Relaxed structures: TaIr3

In TaIr3, every Ir atom was replaced by Al, Ru, Cd or Hg. Each began in the structure of TaIr3, and the atoms and the lattice relaxed within its symmetry.

TaAl3 (Pm-3m), relaxed in PBE (Quantum ESPRESSO):
{"group": "Pm-3m", "cell": {"a": 3.998}, "sites": [["Al", "3c", 0, 0.5, 0.5], ["Ta", "1a", 0, 0, 0]]}

TaRu3 (Pm-3m), relaxed in PBE (Quantum ESPRESSO):
{"group": "Pm-3m", "cell": {"a": 3.896}, "sites": [["Ru", "3c", 0, 0.5, 0.5], ["Ta", "1a", 0, 0, 0]]}

TaCd3 (Pm-3m), relaxed in PBE (Quantum ESPRESSO):
{"group": "Pm-3m", "cell": {"a": 4.289}, "sites": [["Cd", "3c", 0, 0.5, 0.5], ["Ta", "1a", 0, 0, 0]]}

TaAl3 (Pm-3m), held on the lattice of TaIr3, relaxed in PBE (Quantum ESPRESSO):
{"group": "Pm-3m", "cell": {"a": 3.922}, "sites": [["Al", "3c", 0, 0.5, 0.5], ["Ta", "1a", 0, 0, 0]]}
